Orthorhombic BaLaAuS2Se from first principles

BaLaAuS2Se was modelled from BaLaCuS2Se (Cmcm) by replacing Cu by Au.

Method
HSE06: hybrid DFT (our DFT code), gave the structure
r2SCAN: meta-GGA DFT (our DFT code), relaxed for itself
PET-MAD-S 1.6: machine-learned potential, relaxed for itself

Computing times, on virtual CPUs of a shared AMD EPYC server
Method | k-points | One run
HSE06 (our DFT code) | 7×7×3 | 60 s on 8 CPUs
HSE06 (VASP) | 4×4×2 | not given
r2SCAN (our DFT code) | 7×7×3 | 82 s on 1 CPU
TM (VASP) | 7×7×3 | not given
r2SCAN+D4 (our DFT code) | 7×7×3 | 58 s on 1 CPU
DD-PBE0 (our DFT code) | 4×4×2 | 93 s on 2 CPUs
PET-MAD-S 1.6 | n/a | under 1 s on 1 CPU
One run is the wall time to compute the 12-atom cell from scratch, at fixed geometry with those k-points, plus any analysis of its bands, orbitals and charges, which differs between methods. One run of DD-PBE0 (our DFT code) leaves out the run for its permittivity. Semilocal runs correct the energies, forces and stresses of HSE06 (VASP) for a coarse k-mesh, and a single run's time leaves them out.

A machine-learned potential finds that this structure, once disturbed, distorts and gains at least 7 meV per atom. The formation energy's elemental references include the S8 molecule.

Structure
The crystal is orthorhombic (Cmcm). Its primitive cell in extended XYZ format, in Å:
12
Lattice="2.1186 -7.0398 0 2.1186 7.0398 0 0 0 11.0523" pbc="T T T"
S 2.119 -1.87 6.268
S 2.119 1.87 4.785
S 2.119 1.87 0.741
S 2.119 -1.87 10.311
Au 2.119 0.406 2.763
Au 2.119 -0.406 8.289
Se 2.119 5.8 2.763
Se 2.119 -5.8 8.289
Ba 2.119 -3.68 2.763
Ba 2.119 3.68 8.289
La 0 0 0
La 0 0 5.526

Ba has 4 S at 3.29 and 2 Se at 3.23 Å.

Properties
Band gap (eV): HSE06 gives 2.36, r2SCAN gives 1.99
Formation energy (eV/atom): HSE06 gives −1.793, r2SCAN gives −1.859, PET-MAD-S 1.6 gives −1.885
Volume per atom (Å³): HSE06 gives 27.47, r2SCAN gives 27.49, PET-MAD-S 1.6 gives 27.48
Harmonic-mean electron mass (m_e): r2SCAN gives 0.877
Harmonic-mean hole mass (m_e): r2SCAN gives 0.66
Highest TO phonon at Γ (cm⁻¹): PET-MAD-S 1.6 gives 254

In HSE06 the gap is indirect; the valence edge is mainly Se p, Au d and S p.

Stability
At 0 K, PBEsol in our DFT code finds it unstable against strain.